Relaxed structures: BaNiF6

A uniaxial stress strained BaNiF6 along [1-100]. Positive strain is tensile. The atoms and the rest of the lattice relaxed, so that the only stress is the imposed one.

BaNiF6 (R-3m), relaxed in WC (GPAW):
{"group": "R-3m", "cell": {"a": 7.334, "c": 6.928}, "sites": [["Ba", "3a", 0, 0, 0], ["F", "18h", 0.1075, 0.5538, 0.3209], ["Ni", "3b", 0, 0, 0.5]]}

BaNiF6 (R-3m), relaxed in vdW-DF3-opt2 (Quantum ESPRESSO):
{"group": "R-3m", "cell": {"a": 7.327, "c": 6.97}, "sites": [["Ba", "3a", 0, 0, 0], ["F", "18h", 0.1065, 0.5533, 0.3202], ["Ni", "3b", 0, 0, 0.5]]}

BaNiF6 (R-3m), relaxed in optB88-vdW (CP2K):
{"group": "R-3m", "cell": {"a": 7.348, "c": 7.016}, "sites": [["Ba", "3a", 0, 0, 0], ["F", "18h", 0.1056, 0.5528, 0.3199], ["Ni", "3b", 0, 0, 0.5]]}

BaNiF6 (R-3m), -1% uniaxial strain along [1-100], relaxed in r2SCAN (our DFT code):
{"group": "C2/m", "cell": {"a": 6.251, "b": 7.346, "c": 4.79, "beta": 102.87}, "sites": [["Ba", "2a", 0, 0, 0], ["F", "4i", 0.2347, 0, 0.5756], ["F", "8j", 0.0951, 0.3316, 0.7645], ["Ni", "2d", 0, 0.5, 0.5]]}

BaNiF6 (R-3m), -1% uniaxial strain along [1-100], relaxed in PBEsol (our DFT code):
{"group": "C2/m", "cell": {"a": 6.219, "b": 7.346, "c": 4.78, "beta": 103.28}, "sites": [["Ba", "2a", 0, 0, 0], ["F", "4i", 0.232, 0, 0.5738], ["F", "8j", 0.0976, 0.3314, 0.767], ["Ni", "2d", 0, 0.5, 0.5]]}

BaNiF6 (R-3m), -1% uniaxial strain along [1-100], relaxed in WC (GPAW):
{"group": "C2/m", "cell": {"a": 6.236, "b": 7.362, "c": 4.792, "beta": 103.25}, "sites": [["Ba", "2a", 0, 0, 0], ["F", "4i", 0.2318, 0, 0.5738], ["F", "8j", 0.0974, 0.3311, 0.7673], ["Ni", "2d", 0, 0.5, 0.5]]}

BaNiF6 (R-3m), -1% uniaxial strain along [1-100], relaxed in vdW-DF3-opt2 (Quantum ESPRESSO):
{"group": "C2/m", "cell": {"a": 6.256, "b": 7.353, "c": 4.794, "beta": 102.9}, "sites": [["Ba", "2a", 0, 0, 0], ["F", "4i", 0.232, 0, 0.5751], ["F", "8j", 0.0965, 0.3304, 0.7671], ["Ni", "2d", 0, 0.5, 0.5]]}

BaNiF6 (R-3m), -1% uniaxial strain along [1-100], relaxed in optB88-vdW (CP2K):
{"group": "C2/m", "cell": {"a": 6.297, "b": 7.372, "c": 4.806, "beta": 102.74}, "sites": [["Ba", "2a", 0, 0, 0], ["F", "4i", 0.2324, 0, 0.5761], ["F", "8j", 0.0959, 0.3296, 0.7675], ["Ni", "2d", 0, 0.5, 0.5]]}

BaNiF6 (R-3m), +1% uniaxial strain along [1-100], relaxed in r2SCAN (our DFT code):
{"group": "C2/m", "cell": {"a": 6.309, "b": 7.291, "c": 4.853, "beta": 104.15}, "sites": [["Ba", "2a", 0, 0, 0], ["F", "4i", 0.2367, 0, 0.5711], ["F", "8j", 0.0958, 0.3306, 0.7642], ["Ni", "2d", 0, 0.5, 0.5]]}

BaNiF6 (R-3m), +1% uniaxial strain along [1-100], relaxed in PBEsol (our DFT code):
{"group": "C2/m", "cell": {"a": 6.281, "b": 7.286, "c": 4.841, "beta": 104.58}, "sites": [["Ba", "2a", 0, 0, 0], ["F", "4i", 0.2341, 0, 0.5687], ["F", "8j", 0.098, 0.3303, 0.7669], ["Ni", "2d", 0, 0.5, 0.5]]}

BaNiF6 (R-3m), +1% uniaxial strain along [1-100], relaxed in WC (GPAW):
{"group": "C2/m", "cell": {"a": 6.297, "b": 7.304, "c": 4.854, "beta": 104.53}, "sites": [["Ba", "2a", 0, 0, 0], ["F", "4i", 0.2338, 0, 0.5687], ["F", "8j", 0.0978, 0.3301, 0.7671], ["Ni", "2d", 0, 0.5, 0.5]]}

BaNiF6 (R-3m), +1% uniaxial strain along [1-100], relaxed in vdW-DF3-opt2 (Quantum ESPRESSO):
{"group": "C2/m", "cell": {"a": 6.315, "b": 7.297, "c": 4.858, "beta": 104.18}, "sites": [["Ba", "2a", 0, 0, 0], ["F", "4i", 0.2342, 0, 0.5711], ["F", "8j", 0.0972, 0.3293, 0.7668], ["Ni", "2d", 0, 0.5, 0.5]]}

BaNiF6 (R-3m), +1% uniaxial strain along [1-100], relaxed in optB88-vdW (CP2K):
{"group": "C2/m", "cell": {"a": 6.334, "b": 7.323, "c": 4.882, "beta": 103.91}, "sites": [["Ba", "2a", 0, 0, 0], ["F", "4i", 0.233, 0, 0.5706], ["F", "8j", 0.0958, 0.3289, 0.7668], ["Ni", "2d", 0, 0.5, 0.5]]}

BaNiF6 (R-3m), +2% uniaxial strain along [1-100], relaxed in r2SCAN (our DFT code):
{"group": "C2/m", "cell": {"a": 6.342, "b": 7.261, "c": 4.884, "beta": 104.77}, "sites": [["Ba", "2a", 0, 0, 0], ["F", "4i", 0.2378, 0, 0.5686], ["F", "8j", 0.096, 0.33, 0.7641], ["Ni", "2d", 0, 0.5, 0.5]]}

BaNiF6 (R-3m), +2% uniaxial strain along [1-100], relaxed in PBEsol (our DFT code):
{"group": "C2/m", "cell": {"a": 6.317, "b": 7.255, "c": 4.871, "beta": 105.22}, "sites": [["Ba", "2a", 0, 0, 0], ["F", "4i", 0.2353, 0, 0.5659], ["F", "8j", 0.0982, 0.3297, 0.7669], ["Ni", "2d", 0, 0.5, 0.5]]}

BaNiF6 (R-3m), +2% uniaxial strain along [1-100], relaxed in WC (GPAW):
{"group": "C2/m", "cell": {"a": 6.328, "b": 7.274, "c": 4.886, "beta": 105.14}, "sites": [["Ba", "2a", 0, 0, 0], ["F", "4i", 0.2346, 0, 0.5657], ["F", "8j", 0.0978, 0.3295, 0.767], ["Ni", "2d", 0, 0.5, 0.5]]}

BaNiF6 (R-3m), +2% uniaxial strain along [1-100], relaxed in vdW-DF3-opt2 (Quantum ESPRESSO):
{"group": "C2/m", "cell": {"a": 6.348, "b": 7.267, "c": 4.888, "beta": 104.8}, "sites": [["Ba", "2a", 0, 0, 0], ["F", "4i", 0.2353, 0, 0.569], ["F", "8j", 0.0975, 0.3288, 0.7667], ["Ni", "2d", 0, 0.5, 0.5]]}

BaNiF6 (R-3m), +2% uniaxial strain along [1-100], relaxed in optB88-vdW (CP2K):
{"group": "C2/m", "cell": {"a": 6.362, "b": 7.292, "c": 4.915, "beta": 104.53}, "sites": [["Ba", "2a", 0, 0, 0], ["F", "4i", 0.2335, 0, 0.5669], ["F", "8j", 0.0957, 0.3284, 0.7669], ["Ni", "2d", 0, 0.5, 0.5]]}

BaNiF6 (R-3m), +2% uniaxial strain along [1-100], other dimensions held, relaxed in r2SCAN (our DFT code):
{"group": "C2/m", "cell": {"a": 6.336, "b": 7.319, "c": 4.896, "beta": 104.55}, "sites": [["Ba", "2a", 0, 0, 0], ["F", "4i", 0.2372, 0, 0.5685], ["F", "8j", 0.0956, 0.3311, 0.7632], ["Ni", "2d", 0, 0.5, 0.5]]}

BaNiF6 (R-3m), +2% uniaxial strain along [1-100], other dimensions held, relaxed in PBEsol (our DFT code):
{"group": "C2/m", "cell": {"a": 6.307, "b": 7.317, "c": 4.885, "beta": 104.98}, "sites": [["Ba", "2a", 0, 0, 0], ["F", "4i", 0.2345, 0, 0.5658], ["F", "8j", 0.0978, 0.3309, 0.7659], ["Ni", "2d", 0, 0.5, 0.5]]}

BaNiF6 (R-3m), +2% uniaxial strain along [1-100], other dimensions held, relaxed in WC (GPAW):
{"group": "C2/m", "cell": {"a": 6.324, "b": 7.334, "c": 4.898, "beta": 104.94}, "sites": [["Ba", "2a", 0, 0, 0], ["F", "4i", 0.2342, 0, 0.5656], ["F", "8j", 0.0976, 0.3307, 0.7661], ["Ni", "2d", 0, 0.5, 0.5]]}

BaNiF6 (R-3m), +2% uniaxial strain along [1-100], other dimensions held, relaxed in vdW-DF3-opt2 (Quantum ESPRESSO):
{"group": "C2/m", "cell": {"a": 6.341, "b": 7.327, "c": 4.901, "beta": 104.58}, "sites": [["Ba", "2a", 0, 0, 0], ["F", "4i", 0.2347, 0, 0.5688], ["F", "8j", 0.0971, 0.3299, 0.7659], ["Ni", "2d", 0, 0.5, 0.5]]}

BaNiF6 (R-3m), +2% uniaxial strain along [1-100], other dimensions held, relaxed in optB88-vdW (CP2K):
{"group": "C2/m", "cell": {"a": 6.372, "b": 7.347, "c": 4.918, "beta": 104.38}, "sites": [["Ba", "2a", 0, 0, 0], ["F", "4i", 0.2338, 0, 0.5676], ["F", "8j", 0.0957, 0.3292, 0.7665], ["Ni", "2d", 0, 0.5, 0.5]]}
